Relaxed structures: In2Al5P4Sb3

One point defect at a time was put into In2Al5P4Sb3: P vacancy (site 2 of 4); P-on-Sb antisite (next to 3 Al and 1 In). The perfect cell has 70 atoms. Its lattice was held, and the atoms relaxed.

In2Al5P4Sb3 (Cm), relaxed in PBEsol:
{"group": "Cm", "cell": {"a": 13.763, "b": 4.141, "c": 12.415, "beta": 95.87}, "sites": [["Al", "2a", 0.0555, 0.5, 0.2723], ["Al", "2a", 0.1507, 0, 0.578], ["Al", "2a", 0.221, 0.5, 0.8343], ["Al", "2a", 0.3484, 0.5, 0.456], ["Al", "2a", 0.4916, 0.5, 0.9978], ["In", "2a", 0.2956, 0, 0.1387], ["In", "2a", 0.4391, 0, 0.7221], ["P", "2a", 0.1169, 0.5, 0.6693], ["P", "2a", 0.319, 0, 0.5487], ["P", "2a", 0.3941, 0.5, 0.828], ["P", "2a", 0.4716, 0, 0.0953], ["Sb", "2a", 0.0274, 0, 0.3967], ["Sb", "2a", 0.1739, 0, 0.9466], ["Sb", "2a", 0.2452, 0.5, 0.2661]]}

In2Al5P4Sb3 (Cm), relaxed in r2SCAN+rVV10:
{"group": "Cm", "cell": {"a": 13.779, "b": 4.14, "c": 12.425, "beta": 95.91}, "sites": [["Al", "2a", 0.0558, 0.5, 0.2726], ["Al", "2a", 0.1507, 0, 0.5779], ["Al", "2a", 0.221, 0.5, 0.8347], ["Al", "2a", 0.3484, 0.5, 0.4554], ["Al", "2a", 0.4917, 0.5, 0.998], ["In", "2a", 0.2955, 0, 0.1385], ["In", "2a", 0.4389, 0, 0.7218], ["P", "2a", 0.1174, 0.5, 0.6696], ["P", "2a", 0.3187, 0, 0.548], ["P", "2a", 0.3939, 0.5, 0.8285], ["P", "2a", 0.4718, 0, 0.0958], ["Sb", "2a", 0.0273, 0, 0.3967], ["Sb", "2a", 0.1737, 0, 0.9465], ["Sb", "2a", 0.2452, 0.5, 0.2659]]}

A neutral P vacancy (site 2 of 4) in In2Al5P4Sb3 (Cm), 70-atom cell, relaxed in r2SCAN:
69
Lattice="1.2719 0 -12.4004 6.9104 -10.3777 -0.0086 -6.9104 -10.3777 0.0086" pbc="T T T"
Al 1.393 -16.606 -12.383
Al 1.392 -12.457 -12.394
Al -5.532 -10.392 -12.366
Al 1.377 -4.166 -12.384
Al 1.439 -8.393 -12.234
Sb -1.205 -12.454 -11.772
Sb 5.707 -10.378 -11.756
Sb -1.209 -4.106 -11.792
Sb -1.202 -16.606 -11.706
Sb -1.168 -8.323 -11.706
Al -2.041 -14.502 -10.352
Al -1.968 -6.206 -10.378
P 2.549 -16.633 -10.314
P 2.511 -12.458 -10.303
Al 4.887 -12.44 -10.33
P -4.398 -10.415 -10.266
Al -1.988 -10.405 -10.324
Al 4.878 -8.314 -10.324
P 2.465 -4.138 -10.258
P 2.512 -8.508 -10.058
In 1.795 -18.692 -8.97
In 1.778 -14.556 -9.035
In 1.795 -6.283 -8.955
In 1.612 -2.049 -8.913
In 1.888 -10.736 -8.408
P -0.756 -14.462 -8.347
P -0.774 -10.39 -8.287
P 6.181 -8.221 -8.331
P -0.76 -6.188 -8.323
P 5.955 -12.286 -8.203
Al -1.319 -16.517 -7.224
Al -1.423 -12.425 -7.181
Al -1.296 -8.299 -7.174
Al -1.391 -4.103 -7.188
Al 5.281 -9.995 -6.954
P 3.163 -14.616 -6.851
P -3.773 -12.449 -6.801
P -3.67 -8.315 -6.805
P 3.255 -6.16 -6.816
Al 2.463 -12.466 -6.03
Al 3.1 -8.397 -5.873
Al 2.673 -16.652 -5.663
Al -4.242 -10.367 -5.67
Al 2.649 -4.138 -5.662
Sb 0.4 -8.371 -5.047
Sb 0.127 -16.618 -4.934
Sb 0.039 -12.488 -4.926
Sb 7.038 -10.349 -4.926
Sb 0.102 -4.177 -4.926
Sb 3.77 -12.356 -3.601
Al -0.435 -14.566 -3.371
Al -0.367 -10.344 -3.42
Al -0.303 -6.336 -3.412
Al -0.489 -2.072 -3.427
Al -0.4 -18.679 -3.34
Sb -3.062 -14.534 -3.302
Sb -3.012 -10.333 -3.331
Sb 3.89 -8.258 -3.326
Sb -2.954 -6.253 -3.339
In 3.042 -14.456 -1.843
In 3.025 -10.389 -1.755
In -3.934 -12.42 -1.733
In -3.876 -8.278 -1.675
In 2.987 -6.217 -1.667
P 0.544 -18.681 -1.169
P 0.551 -14.538 -1.216
P 0.534 -10.384 -1.203
P 0.475 -2.081 -1.233
P 0.509 -6.298 -1.141

A neutral P vacancy (site 2 of 4) in In2Al5P4Sb3 (Cm), 70-atom cell, relaxed in PBEsol:
69
Lattice="1.26 0 -12.3508 6.8817 -10.353 -0.0048 -6.8817 -10.353 0.0048" pbc="T T T"
Al 1.382 -16.563 -12.332
Al 1.384 -12.429 -12.348
Al -5.512 -10.369 -12.317
Al 1.369 -4.159 -12.333
Al 1.431 -8.378 -12.174
Sb -1.215 -4.091 -11.754
Sb -1.206 -16.565 -11.653
Sb -1.208 -12.427 -11.731
Sb 5.674 -10.353 -11.709
Sb -1.173 -8.302 -11.658
P 2.527 -16.59 -10.263
Al -2.045 -14.464 -10.3
P 2.486 -12.417 -10.251
Al 4.857 -12.411 -10.277
Al -1.985 -10.384 -10.275
Al 4.852 -8.298 -10.267
Al -1.968 -6.185 -10.332
P -4.389 -10.394 -10.219
P 2.437 -4.126 -10.203
P 2.489 -8.494 -9.995
In 1.764 -14.515 -8.997
In 1.777 -18.648 -8.939
In 1.777 -6.266 -8.917
In 1.587 -2.042 -8.875
In 1.879 -10.681 -8.385
P -0.749 -14.428 -8.305
P 6.154 -8.221 -8.28
P -0.757 -6.166 -8.283
P 5.921 -12.244 -8.15
P -0.76 -10.361 -8.246
Al -1.322 -16.487 -7.2
Al -1.393 -4.089 -7.155
Al -1.415 -12.395 -7.146
Al -1.292 -8.272 -7.143
Al 5.233 -10.007 -6.925
P 3.138 -14.567 -6.822
P -3.766 -12.423 -6.786
P -3.661 -8.292 -6.794
P 3.226 -6.16 -6.79
Al 2.47 -12.387 -6.046
Al 3.091 -8.417 -5.89
Al -4.228 -10.341 -5.664
Al 2.656 -16.609 -5.648
Al 2.632 -4.133 -5.646
Sb 0.418 -8.358 -5.037
Sb 0.117 -16.59 -4.915
Sb 0.056 -12.456 -4.906
Sb 7.001 -10.332 -4.908
Sb 0.094 -4.172 -4.898
Sb 3.748 -12.311 -3.606
Al -0.421 -14.534 -3.357
Al -0.358 -10.316 -3.406
Al -0.281 -6.338 -3.394
Al -0.489 -2.068 -3.405
Al -0.406 -18.644 -3.322
Sb -3.046 -14.497 -3.297
Sb -3 -10.302 -3.327
Sb 3.856 -8.233 -3.332
Sb -2.932 -6.243 -3.337
In 3.035 -14.416 -1.855
In 3.011 -10.359 -1.753
In -3.92 -12.386 -1.736
In -3.865 -8.254 -1.671
In 2.974 -6.2 -1.658
P 0.539 -18.638 -1.156
P 0.56 -14.504 -1.206
P 0.531 -10.357 -1.191
P 0.474 -2.078 -1.219
P 0.506 -6.291 -1.121

A neutral P vacancy (site 2 of 4) in In2Al5P4Sb3 (Cm), 70-atom cell, relaxed in r2SCAN+rVV10:
69
Lattice="1.2662 0 -12.3607 6.8897 -10.3507 -0.0075 -6.8897 -10.3507 0.0075" pbc="T T T"
Al 1.386 -12.425 -12.357
Al 1.387 -16.562 -12.344
Al -5.515 -10.366 -12.327
Al 1.372 -4.157 -12.345
Al 1.435 -8.375 -12.19
Sb -1.209 -4.093 -11.758
Sb -1.2 -16.562 -11.666
Sb -1.203 -12.423 -11.738
Sb 5.69 -10.35 -11.719
Sb -1.166 -8.301 -11.668
P 2.539 -16.59 -10.28
Al -2.04 -14.463 -10.316
P 2.498 -12.421 -10.268
Al 4.868 -12.407 -10.294
Al -1.982 -10.379 -10.289
Al 4.861 -8.294 -10.286
Al -1.964 -6.188 -10.344
P -4.386 -10.391 -10.233
P 2.451 -4.126 -10.221
P 2.5 -8.492 -10.017
In 1.769 -14.517 -9.008
In 1.786 -18.646 -8.944
In 1.785 -6.267 -8.926
In 1.597 -2.043 -8.883
In 1.885 -10.702 -8.379
P -0.753 -14.423 -8.317
P -0.766 -10.361 -8.259
P 6.163 -8.204 -8.299
P -0.758 -6.168 -8.294
P 5.93 -12.247 -8.169
Al -1.314 -16.475 -7.201
Al -1.418 -12.391 -7.155
Al -1.29 -8.275 -7.151
Al -1.389 -4.09 -7.161
Al 5.257 -9.979 -6.931
P 3.15 -14.574 -6.83
P -3.765 -12.418 -6.783
P -3.659 -8.292 -6.789
P 3.243 -6.149 -6.795
Al 2.458 -12.419 -6.023
Al 3.092 -8.388 -5.864
Al -4.23 -10.34 -5.658
Al 2.665 -16.608 -5.648
Al 2.64 -4.13 -5.647
Sb 0.406 -8.352 -5.034
Sb 0.127 -16.577 -4.917
Sb 0.042 -12.456 -4.909
Sb 7.016 -10.324 -4.911
Sb 0.101 -4.168 -4.908
Sb 3.756 -12.318 -3.598
Al -0.432 -14.53 -3.358
Al -0.365 -10.317 -3.409
Al -0.295 -6.326 -3.398
Al -0.489 -2.067 -3.415
Al -0.399 -18.633 -3.327
Sb -3.054 -14.495 -3.293
Sb -3.004 -10.303 -3.323
Sb 3.874 -8.235 -3.318
Sb -2.942 -6.236 -3.332
In 3.035 -14.414 -1.844
In 3.017 -10.362 -1.75
In -3.924 -12.385 -1.731
In -3.865 -8.253 -1.67
In 2.978 -6.2 -1.66
P 0.541 -18.633 -1.163
P 0.552 -14.5 -1.21
P 0.531 -10.356 -1.198
P 0.471 -2.077 -1.227
P 0.507 -6.286 -1.131

A neutral P-on-Sb antisite (next to 3 Al and 1 In) in In2Al5P4Sb3 (Cm), 70-atom cell, relaxed in r2SCAN:
70
Lattice="1.2719 0 -12.4004 6.9104 -10.3777 -0.0086 -6.9104 -10.3777 0.0086" pbc="T T T"
Al 1.372 -16.602 -12.376
Al 1.387 -12.448 -12.375
Al 1.387 -8.307 -12.375
Al 1.372 -4.153 -12.376
Al 8.091 -10.378 -12.326
Sb -1.203 -16.659 -11.74
Sb -1.201 -12.469 -11.735
P 5.72 -10.378 -11.708
Sb -1.201 -8.286 -11.735
Sb -1.203 -4.096 -11.74
Al 4.99 -12.294 -10.466
Al 4.99 -8.462 -10.466
Al -1.987 -14.563 -10.355
Al -2.025 -10.378 -10.376
Al -1.987 -6.192 -10.355
P 2.526 -16.597 -10.277
P 2.576 -12.42 -10.305
P -4.439 -10.378 -10.286
P 2.576 -8.336 -10.305
P 2.526 -4.158 -10.277
In 1.809 -14.501 -8.958
In 1.76 -10.378 -8.962
In 1.809 -6.255 -8.958
In 1.774 -18.679 -8.943
In 1.774 -2.076 -8.943
P 6.138 -12.423 -8.367
P 6.138 -8.332 -8.367
P -0.749 -14.53 -8.321
P -0.79 -10.378 -8.327
P -0.749 -6.225 -8.321
Al -1.344 -16.622 -7.203
Al -1.347 -12.457 -7.176
Al 5.576 -10.378 -7.178
Al -1.347 -8.299 -7.176
Al -1.344 -4.133 -7.203
P 3.217 -14.513 -6.779
P -3.703 -12.457 -6.779
P 3.209 -10.378 -6.799
P -3.703 -8.299 -6.779
P 3.217 -6.243 -6.779
Al 2.667 -16.597 -5.641
Al 2.679 -12.432 -5.62
Al -4.223 -10.378 -5.62
Al 2.679 -8.324 -5.62
Al 2.667 -4.158 -5.641
Sb 0.11 -16.609 -4.935
Sb 0.124 -12.454 -4.924
Sb 7.043 -10.378 -4.92
Sb 0.124 -8.302 -4.924
Sb 0.11 -4.146 -4.935
Al -0.439 -18.676 -3.376
Al -0.449 -14.529 -3.387
Al -0.385 -10.378 -3.366
Al -0.449 -6.227 -3.387
Al -0.439 -2.079 -3.376
Sb -3.078 -14.502 -3.277
Sb 3.853 -12.418 -3.25
Sb -3.023 -10.378 -3.271
Sb 3.853 -8.338 -3.25
Sb -3.078 -6.253 -3.277
In 2.997 -14.535 -1.729
In -3.955 -12.425 -1.688
In -3.955 -8.331 -1.688
In 2.997 -6.22 -1.729
In 3.116 -10.378 -1.533
P 0.455 -18.705 -1.163
P 0.505 -14.529 -1.197
P 0.575 -10.378 -1.173
P 0.505 -6.226 -1.197
P 0.455 -2.051 -1.163

A neutral P-on-Sb antisite (next to 3 Al and 1 In) in In2Al5P4Sb3 (Cm), 70-atom cell, relaxed in PBEsol:
70
Lattice="1.26 0 -12.3508 6.8817 -10.353 -0.0048 -6.8817 -10.353 0.0048" pbc="T T T"
Al 1.363 -16.562 -12.325
Al 1.377 -12.419 -12.324
Al 8.048 -10.353 -12.272
Al 1.377 -8.287 -12.324
Al 1.363 -4.144 -12.325
Sb -1.208 -16.621 -11.695
Sb -1.204 -12.441 -11.69
P 5.688 -10.353 -11.66
Sb -1.204 -8.265 -11.69
Sb -1.208 -4.085 -11.695
Al 4.962 -12.263 -10.417
Al 4.962 -8.443 -10.417
Al -1.986 -14.529 -10.308
P 2.556 -12.391 -10.256
Al -2.025 -10.353 -10.331
P 2.556 -8.315 -10.256
Al -1.986 -6.176 -10.308
P 2.505 -16.558 -10.228
P -4.43 -10.353 -10.245
P 2.505 -4.148 -10.228
In 1.758 -18.636 -8.912
In 1.794 -14.466 -8.925
In 1.741 -10.353 -8.932
In 1.794 -6.24 -8.925
In 1.758 -2.07 -8.912
P -0.74 -14.495 -8.283
P 6.114 -12.394 -8.326
P -0.785 -10.353 -8.29
P 6.114 -8.312 -8.326
P -0.74 -6.211 -8.283
Al -1.34 -16.583 -7.178
Al -1.34 -4.123 -7.178
Al -1.344 -12.427 -7.15
Al 5.551 -10.353 -7.144
Al -1.344 -8.279 -7.15
P 3.196 -14.478 -6.76
P -3.696 -12.427 -6.765
P 3.187 -10.353 -6.785
P -3.696 -8.279 -6.765
P 3.196 -6.228 -6.76
Al 2.653 -16.557 -5.629
Al 2.666 -12.401 -5.607
Al -4.205 -10.353 -5.609
Al 2.666 -8.305 -5.607
Al 2.653 -4.149 -5.629
Sb 0.104 -16.569 -4.915
Sb 0.12 -12.424 -4.903
Sb 7.013 -10.353 -4.892
Sb 0.12 -8.282 -4.903
Sb 0.104 -4.136 -4.915
Al -0.433 -18.63 -3.357
Al -0.445 -14.494 -3.369
Al -0.445 -6.212 -3.369
Al -0.433 -2.076 -3.357
Sb -3.071 -14.463 -3.269
Sb -3.007 -10.353 -3.263
Al -0.372 -10.353 -3.347
Sb -3.071 -6.242 -3.269
Sb 3.834 -12.385 -3.238
Sb 3.834 -8.32 -3.238
In 2.982 -14.5 -1.725
In -3.944 -12.391 -1.684
In -3.944 -8.315 -1.684
In 2.982 -6.205 -1.725
In 3.105 -10.353 -1.521
P 0.504 -14.494 -1.186
P 0.579 -10.353 -1.159
P 0.504 -6.212 -1.186
P 0.452 -18.661 -1.149
P 0.452 -2.045 -1.149

A neutral P-on-Sb antisite (next to 3 Al and 1 In) in In2Al5P4Sb3 (Cm), 70-atom cell, relaxed in r2SCAN+rVV10:
70
Lattice="1.2662 0 -12.3607 6.8897 -10.3507 -0.0075 -6.8897 -10.3507 0.0075" pbc="T T T"
Al 1.368 -16.559 -12.337
Al 1.381 -12.416 -12.336
Al 8.064 -10.351 -12.286
Al 1.381 -8.286 -12.336
Al 1.368 -4.143 -12.337
Sb -1.201 -16.616 -11.702
Sb -1.199 -12.437 -11.699
P 5.702 -10.351 -11.669
Sb -1.199 -8.264 -11.699
Sb -1.201 -4.085 -11.702
Al 4.973 -12.261 -10.43
Al 4.973 -8.44 -10.43
Al -1.984 -14.525 -10.32
P 2.566 -12.387 -10.271
P -4.428 -10.351 -10.255
Al -2.023 -10.351 -10.342
P 2.566 -8.314 -10.271
Al -1.984 -6.176 -10.32
P 2.516 -16.554 -10.242
P 2.516 -4.148 -10.242
In 1.764 -18.631 -8.916
In 1.799 -14.462 -8.931
In 1.748 -10.351 -8.935
In 1.799 -6.24 -8.931
In 1.764 -2.071 -8.916
P -0.745 -14.492 -8.291
P 6.119 -12.391 -8.336
P -0.788 -10.351 -8.298
P 6.119 -8.311 -8.336
P -0.745 -6.209 -8.291
Al -1.339 -16.579 -7.18
Al -1.342 -12.424 -7.152
Al 5.559 -10.351 -7.151
Al -1.342 -8.277 -7.152
Al -1.339 -4.122 -7.18
P 3.205 -14.475 -6.761
P -3.694 -12.425 -6.762
P 3.197 -10.351 -6.781
P -3.694 -8.277 -6.762
P 3.205 -6.227 -6.761
Al 2.659 -16.554 -5.628
Al 2.671 -12.399 -5.606
Al -4.21 -10.351 -5.606
Al 2.671 -8.302 -5.606
Al 2.659 -4.148 -5.628
Sb 0.109 -16.566 -4.919
Sb 0.124 -12.422 -4.907
Sb 7.023 -10.351 -4.901
Sb 0.124 -8.28 -4.907
Sb 0.109 -4.135 -4.919
Al -0.436 -18.627 -3.363
Al -0.447 -14.491 -3.375
Al -0.38 -10.351 -3.353
Al -0.447 -6.21 -3.375
Al -0.436 -2.074 -3.363
Sb -3.071 -14.464 -3.269
Sb -3.012 -10.351 -3.262
Sb -3.071 -6.237 -3.269
Sb 3.84 -12.386 -3.241
Sb 3.84 -8.316 -3.241
In 2.987 -14.497 -1.722
In -3.944 -12.391 -1.684
In -3.944 -8.31 -1.684
In 2.987 -6.204 -1.722
In 3.109 -10.351 -1.526
P 0.452 -18.657 -1.156
P 0.502 -14.491 -1.191
P 0.575 -10.351 -1.166
P 0.502 -6.21 -1.191
P 0.452 -2.044 -1.156
